Relaxed structures: Pd3Bi2S2

One point defect at a time was put into Pd3Bi2S2: Pd vacancy; Pd-on-Bi antisite; Pd interstitial. The perfect cell has 28 atoms. Its lattice was held, and the atoms relaxed.

Pd3Bi2S2 (I213), relaxed in r2SCAN:
{"group": "I2_13", "cell": {"a": 8.39}, "sites": [["Bi", "8a", 0.0046, 0.0046, 0.0046], ["Pd", "12b", 0, 0.25, 0.2808], ["S", "8a", 0.2229, 0.2771, 0.7229]]}

Pd3Bi2S2 (I213), relaxed in PBEsol:
{"group": "I2_13", "cell": {"a": 8.291}, "sites": [["Bi", "8a", 0.0031, 0.0031, 0.0031], ["Pd", "12b", 0, 0.25, 0.2776], ["S", "8a", 0.2214, 0.2786, 0.7214]]}

A neutral Pd vacancy in Pd3Bi2S2 (I213), 28-atom cell, relaxed in r2SCAN:
27
Lattice="8.3901 0 0 0 0 -8.3901 0 8.3901 0" pbc="T T T"
Pd 6.16 4.395 -8.337
Pd 2.23 8.19 -8.337
S 4.551 0.001 -8.031
S 3.839 4.194 -8.031
Bi 2.298 6.115 -6.465
Bi 6.092 6.47 -6.465
Bi 2.032 2.015 -6.439
Bi 6.358 2.18 -6.439
Pd 0.278 4.196 -6.314
Pd 8.113 8.389 -6.314
Pd 4.195 6.293 -4.394
S 4.345 0.238 -4.322
S 4.046 3.957 -4.322
Pd 2.01 0.261 -4.225
Pd 6.38 3.934 -4.225
S 8.096 0.203 -4.004
S 0.294 3.992 -4.004
Pd 0 6.293 -3.892
Bi 2.183 6.331 -2.15
Bi 6.207 6.254 -2.15
Bi 2.138 1.98 -2.069
Bi 6.252 2.215 -2.069
Pd 4.479 0.092 -1.978
Pd 3.911 4.103 -1.978
Pd 0 2.098 -0.258
S 0.104 4.437 -0.24
S 8.286 8.148 -0.24

A neutral Pd vacancy in Pd3Bi2S2 (I213), 28-atom cell, relaxed in PBEsol:
27
Lattice="8.2913 0 0 0 0 -8.2913 0 8.2913 0" pbc="T T T"
Pd 6.107 4.263 -8.256
Pd 2.185 8.174 -8.256
S 3.8 4.154 -7.944
S 4.491 8.283 -7.944
Bi 6.14 2.04 -6.391
Bi 2.152 2.106 -6.391
Bi 2.162 6.188 -6.267
Bi 6.13 6.249 -6.267
Pd 0.261 4.159 -6.247
Pd 8.031 8.278 -6.247
S 4.304 0.245 -4.298
S 3.988 3.901 -4.298
Pd 4.146 6.218 -4.293
Pd 1.98 0.249 -4.232
Pd 6.311 3.896 -4.232
S 7.982 0.222 -3.954
S 0.309 3.924 -3.954
Pd 0 6.218 -3.871
Bi 2.082 1.982 -2.082
Bi 6.21 2.163 -2.082
Bi 6.149 6.181 -2.071
Bi 2.143 6.256 -2.071
Pd 4.402 0.1 -1.967
Pd 3.889 4.046 -1.967
S 0.134 4.396 -0.253
S 8.158 8.041 -0.253
Pd 0 2.073 -0.217

A neutral Pd-on-Bi antisite in Pd3Bi2S2 (I213), 28-atom cell, relaxed in r2SCAN:
{"group": "R3", "cell": {"a": 11.865, "c": 14.532}, "sites": [["Bi", "3a", 0, 0, 0.747], ["Bi", "9b", 0.0011, 0.5033, 0.2521], ["Bi", "9b", 0.0042, 0.5079, 0.7542], ["Pd", "3a", 0, 0, 0.2197], ["Pd", "9b", 0.1022, 0.6802, 0.9265], ["Pd", "9b", 0.1067, 0.678, 0.4268], ["Pd", "9b", 0.1748, 0.073, 0.5759], ["Pd", "9b", 0.1803, 0.0742, 0.0745], ["S", "3a", 0, 0, 0.4729], ["S", "3a", 0, 0, 0.9782], ["S", "9b", 0.02, 0.4823, 0.5098], ["S", "9b", 0.0232, 0.4871, 0.0075]]}

A neutral Pd-on-Bi antisite in Pd3Bi2S2 (I213), 28-atom cell, relaxed in PBEsol:
{"group": "R3", "cell": {"a": 11.726, "c": 14.361}, "sites": [["Bi", "3a", 0, 0, 0.7505], ["Bi", "9b", 0.001, 0.5022, 0.2517], ["Bi", "9b", 0.0017, 0.5038, 0.7532], ["Pd", "3a", 0, 0, 0.2221], ["Pd", "9b", 0.1023, 0.6795, 0.9252], ["Pd", "9b", 0.1042, 0.6778, 0.4253], ["Pd", "9b", 0.1743, 0.0746, 0.578], ["Pd", "9b", 0.1794, 0.0752, 0.0751], ["S", "3a", 0, 0, 0.4727], ["S", "3a", 0, 0, 0.9766], ["S", "9b", 0.0211, 0.4819, 0.5098], ["S", "9b", 0.0264, 0.487, 0.0078]]}

A neutral Pd interstitial in Pd3Bi2S2 (I213), 28-atom cell, relaxed in r2SCAN:
29
Lattice="8.3901 0 0 0 0 -8.3901 0 8.3901 0" pbc="T T T"
S 3.962 4.317 -8.388
Pd 4.281 2.008 -8.263
S 4.424 8.035 -8.218
Bi 1.998 1.87 -6.619
Bi 6.309 2.069 -6.376
Bi 6.338 6.235 -6.401
Pd 8.129 8.356 -6.387
Pd 0.166 4.211 -6.175
Bi 2.014 6.306 -6.221
S 4.094 4.1 -4.765
Pd 4.283 6.398 -4.562
S 4.433 0.316 -4.472
Pd 2.097 0.241 -4.268
Pd 2.097 3.136 -4.268
Pd 6.292 3.884 -4.268
S 8.151 0.316 -4.064
Pd 8.301 6.398 -3.974
S 0.099 4.1 -3.772
Pd 4.027 4.211 -2.361
Bi 2.179 6.306 -2.315
Bi 6.274 2.069 -2.16
Bi 6.245 6.235 -2.136
Pd 4.455 8.356 -2.149
Bi 2.195 1.87 -1.918
Pd 8.302 2.008 -0.273
S 8.16 8.035 -0.319
S 0.231 4.317 -0.149
Pd 6.292 4.353 -0.073
Pd 2.097 7.872 -0.073

A neutral Pd interstitial in Pd3Bi2S2 (I213), 28-atom cell, relaxed in PBEsol:
29
Lattice="8.2913 0 0 0 0 -8.2913 0 8.2913 0" pbc="T T T"
Pd 4.256 1.976 -8.179
S 4.381 7.923 -8.101
Bi 1.988 1.853 -6.557
Bi 6.233 2.033 -6.268
Bi 6.253 6.168 -6.347
Pd 8.066 8.249 -6.32
Pd 0.146 4.15 -6.065
Bi 2.007 6.203 -6.139
S 4.043 4.062 -4.787
Pd 4.251 6.34 -4.467
S 4.39 0.345 -4.421
Pd 2.072 0.24 -4.218
Pd 2.072 3.127 -4.218
Pd 6.218 3.893 -4.218
S 8.045 0.345 -4.015
Pd 8.184 6.34 -3.969
S 0.101 4.062 -3.648
Pd 3.998 4.15 -2.371
Bi 2.137 6.203 -2.297
Bi 6.202 2.033 -2.168
Bi 6.182 6.168 -2.089
Pd 4.369 8.249 -2.116
Bi 2.156 1.853 -1.878
Pd 8.179 1.976 -0.257
S 8.054 7.923 -0.335
S 0.244 4.266 -0.124
Pd 6.218 4.257 -0.072
Pd 2.072 7.77 -0.072
S 3.9 4.266 -0.02
